Relaxed structures: TiCoCuSn

In TiCoCuSn, one Sn atom in 8 was replaced by As or Bi. All runs used one cell of 32 atoms, in which the atoms and the lattice relaxed.

TiCoCuSn (F-43m), relaxed in PBEsol (our DFT code):
{"group": "F-43m", "cell": {"a": 6.068}, "sites": [["Co", "4d", 0.25, 0.25, 0.75], ["Cu", "4c", 0.25, 0.25, 0.25], ["Sn", "4b", 0, 0, 0.5], ["Ti", "4a", 0, 0, 0]]}

TiCoCuSn (F-43m), relaxed in GAM (VASP):
{"group": "F-43m", "cell": {"a": 6.155}, "sites": [["Co", "4d", 0.25, 0.25, 0.75], ["Cu", "4c", 0.25, 0.25, 0.25], ["Sn", "4b", 0, 0, 0.5], ["Ti", "4a", 0, 0, 0]]}

TiCoCuSn (F-43m), relaxed in r2SCAN+rVV10 (our DFT code):
{"group": "F-43m", "cell": {"a": 6.076}, "sites": [["Co", "4d", 0.25, 0.25, 0.75], ["Cu", "4c", 0.25, 0.25, 0.25], ["Sn", "4b", 0, 0, 0.5], ["Ti", "4a", 0, 0, 0]]}

TiCoCuSn (F-43m), relaxed in r2SCANh (our DFT code):
{"group": "F-43m", "cell": {"a": 6.076}, "sites": [["Co", "4d", 0.25, 0.25, 0.75], ["Cu", "4c", 0.25, 0.25, 0.25], ["Sn", "4b", 0, 0, 0.5], ["Ti", "4a", 0, 0, 0]]}

TiCoCuSn (F-43m), relaxed in HSE06 (our DFT code):
{"group": "F-43m", "cell": {"a": 6.084}, "sites": [["Co", "4d", 0.25, 0.25, 0.75], ["Cu", "4c", 0.25, 0.25, 0.25], ["Sn", "4b", 0, 0, 0.5], ["Ti", "4a", 0, 0, 0]]}

As substituting for Sn in TiCoCuSn (F-43m), 1 in 8, spin-polarized, relaxed in r2SCAN (our DFT code):
{"group": "F-43m", "cell": {"a": 12.161}, "sites": [["As", "4d", 0.25, 0.25, 0.75], ["Co", "16e", 0.1248, 0.1248, 0.1248], ["Co", "16e", 0.1325, 0.1325, 0.6325], ["Cu", "16e", 0.1256, 0.1256, 0.8744], ["Cu", "16e", 0.127, 0.127, 0.373], ["Sn", "4c", 0.25, 0.25, 0.25], ["Sn", "24f", 0, 0, 0.2517], ["Ti", "4a", 0, 0, 0], ["Ti", "4b", 0, 0, 0.5], ["Ti", "24g", 0.0028, 0.25, 0.75]]}

As substituting for Sn in TiCoCuSn (F-43m), 1 in 8, spin-polarized, relaxed in PBEsol (our DFT code):
{"group": "F-43m", "cell": {"a": 12.087}, "sites": [["As", "4d", 0.25, 0.25, 0.75], ["Co", "16e", 0.1245, 0.1245, 0.1245], ["Co", "16e", 0.1332, 0.1332, 0.6332], ["Cu", "16e", 0.1257, 0.1257, 0.8743], ["Cu", "16e", 0.1269, 0.1269, 0.3731], ["Sn", "4c", 0.25, 0.25, 0.25], ["Sn", "24f", 0, 0, 0.2519], ["Ti", "4a", 0, 0, 0], ["Ti", "4b", 0, 0, 0.5], ["Ti", "24g", 0.0028, 0.25, 0.75]]}

As substituting for Sn in TiCoCuSn (F-43m), 1 in 8, spin-polarized, relaxed in GAM (VASP):
{"group": "F-43m", "cell": {"a": 12.252}, "sites": [["As", "4d", 0.25, 0.25, 0.75], ["Co", "16e", 0.1253, 0.1253, 0.1253], ["Co", "16e", 0.1309, 0.1309, 0.6309], ["Cu", "16e", 0.126, 0.126, 0.374], ["Cu", "16e", 0.1282, 0.1282, 0.8718], ["Sn", "4c", 0.25, 0.25, 0.25], ["Sn", "24f", 0, 0, 0.2502], ["Ti", "4a", 0, 0, 0], ["Ti", "4b", 0, 0, 0.5], ["Ti", "24g", 0.0012, 0.25, 0.75]]}

As substituting for Sn in TiCoCuSn (F-43m), 1 in 8, spin-polarized, relaxed in r2SCAN+rVV10 (our DFT code):
{"group": "F-43m", "cell": {"a": 12.118}, "sites": [["As", "4d", 0.25, 0.25, 0.75], ["Co", "16e", 0.1248, 0.1248, 0.1248], ["Co", "16e", 0.1324, 0.1324, 0.6324], ["Cu", "16e", 0.1257, 0.1257, 0.8743], ["Cu", "16e", 0.1269, 0.1269, 0.3731], ["Sn", "4c", 0.25, 0.25, 0.25], ["Sn", "24f", 0, 0, 0.2516], ["Ti", "4a", 0, 0, 0], ["Ti", "4b", 0, 0, 0.5], ["Ti", "24g", 0.0027, 0.25, 0.75]]}

Bi substituting for Sn in TiCoCuSn (F-43m), 1 in 8, spin-polarized, relaxed in r2SCAN (our DFT code):
{"group": "F-43m", "cell": {"a": 12.254}, "sites": [["Bi", "4d", 0.25, 0.25, 0.75], ["Co", "16e", 0.1238, 0.1238, 0.6238], ["Co", "16e", 0.1253, 0.1253, 0.1253], ["Cu", "16e", 0.1202, 0.1202, 0.8798], ["Cu", "16e", 0.1254, 0.1254, 0.3746], ["Sn", "4c", 0.25, 0.25, 0.25], ["Sn", "24f", 0, 0, 0.2513], ["Ti", "4a", 0, 0, 0], ["Ti", "4b", 0, 0, 0.5], ["Ti", "24g", 0.0008, 0.25, 0.25]]}

Bi substituting for Sn in TiCoCuSn (F-43m), 1 in 8, spin-polarized, relaxed in PBEsol (our DFT code):
{"group": "F-43m", "cell": {"a": 12.174}, "sites": [["Bi", "4d", 0.25, 0.25, 0.75], ["Co", "16e", 0.124, 0.124, 0.624], ["Co", "16e", 0.1253, 0.1253, 0.1253], ["Cu", "16e", 0.1204, 0.1204, 0.8796], ["Cu", "16e", 0.1253, 0.1253, 0.3747], ["Sn", "4c", 0.25, 0.25, 0.25], ["Sn", "24f", 0, 0, 0.2511], ["Ti", "4a", 0, 0, 0], ["Ti", "4b", 0, 0, 0.5], ["Ti", "24g", 0.0008, 0.25, 0.25]]}

Bi substituting for Sn in TiCoCuSn (F-43m), 1 in 8, spin-polarized, relaxed in GAM (VASP):
{"group": "F-43m", "cell": {"a": 12.359}, "sites": [["Bi", "4d", 0.25, 0.25, 0.75], ["Co", "16e", 0.1238, 0.1238, 0.6238], ["Co", "16e", 0.1251, 0.1251, 0.1251], ["Cu", "16e", 0.1219, 0.1219, 0.8781], ["Cu", "16e", 0.1249, 0.1249, 0.3751], ["Sn", "4c", 0.25, 0.25, 0.25], ["Sn", "24f", 0, 0, 0.2505], ["Ti", "4a", 0, 0, 0], ["Ti", "4b", 0, 0, 0.5], ["Ti", "24g", 0.0012, 0.25, 0.25]]}

Bi substituting for Sn in TiCoCuSn (F-43m), 1 in 8, spin-polarized, relaxed in r2SCAN+rVV10 (our DFT code):
{"group": "F-43m", "cell": {"a": 12.209}, "sites": [["Bi", "4d", 0.25, 0.25, 0.75], ["Co", "16e", 0.1239, 0.1239, 0.6239], ["Co", "16e", 0.1253, 0.1253, 0.1253], ["Cu", "16e", 0.1204, 0.1204, 0.8796], ["Cu", "16e", 0.1254, 0.1254, 0.3746], ["Sn", "4c", 0.25, 0.25, 0.25], ["Sn", "24f", 0, 0, 0.2513], ["Ti", "4a", 0, 0, 0], ["Ti", "4b", 0, 0, 0.5], ["Ti", "24g", 0.0008, 0.25, 0.25]]}
